Relaxed structures: CrFeCo4Al2

The amount of Cd in CrFeCo4Al2 was varied, by putting it in place of one Al atom in cells of 32 and 16 atoms. In each cell the atoms and the lattice relaxed.

CrFeCo4Al2 (R-3m), spin-polarized, relaxed in PBEsol (VASP):
{"group": "R-3m", "cell": {"a": 3.984, "c": 19.495}, "sites": [["Al", "6c", 0, 0, 0.2507], ["Co", "6c", 0, 0, 0.1256], ["Co", "6c", 0, 0, 0.3754], ["Cr", "3a", 0, 0, 0], ["Fe", "3b", 0, 0, 0.5]]}

Cd substituting for Al in CrFeCo4Al2 (R-3m), 12.5% Cd, spin-polarized, relaxed in PBEsol (VASP):
{"group": "R3m", "cell": {"a": 8.004, "c": 19.596}, "sites": [["Al", "3a", 0, 0, 0.7494], ["Al", "9b", 0.0011, 0.5005, 0.2505], ["Al", "9b", 0.1669, 0.3338, 0.0828], ["Cd", "3a", 0, 0, 0.2504], ["Co", "3a", 0, 0, 0.1206], ["Co", "3a", 0, 0, 0.3797], ["Co", "3a", 0, 0, 0.6256], ["Co", "3a", 0, 0, 0.8742], ["Co", "9b", 0.001, 0.5005, 0.3754], ["Co", "9b", 0.0136, 0.5068, 0.6265], ["Co", "9b", 0.1676, 0.3352, 0.4585], ["Co", "9b", 0.1722, 0.3443, 0.2063], ["Cr", "3a", 0, 0, 0.9998], ["Cr", "9b", 0.1671, 0.3341, 0.3336], ["Fe", "3a", 0, 0, 0.5], ["Fe", "9b", 0.0007, 0.5003, 0.4999]]}

Cd substituting for Al in CrFeCo4Al2 (R-3m), 25% Cd, spin-polarized, relaxed in PBEsol (VASP):
16
Lattice="2.0039 -3.4708 0 -2.0039 -3.4708 0 2.0039 1.1569 -13.2317" pbc="T T T"
Cr 0 -2.314 -13.21
Co 2.004 -3.471 -12.376
Al 2.004 -1.157 -11.584
Co 0 -2.314 -10.769
Fe 2.004 -3.471 -9.956
Co 2.004 -1.157 -9.138
Al 0 -2.314 -8.353
Co 2.004 -3.471 -7.579
Cr 2.004 -1.157 -6.668
Co 0 -2.314 -5.999
Cd 2.004 -3.471 -4.965
Co 0 -4.628 -3.945
Fe 0 -2.314 -3.239
Co 2.004 -3.471 -2.359
Al 0 -4.628 -1.559
Co 0 -2.314 -0.772
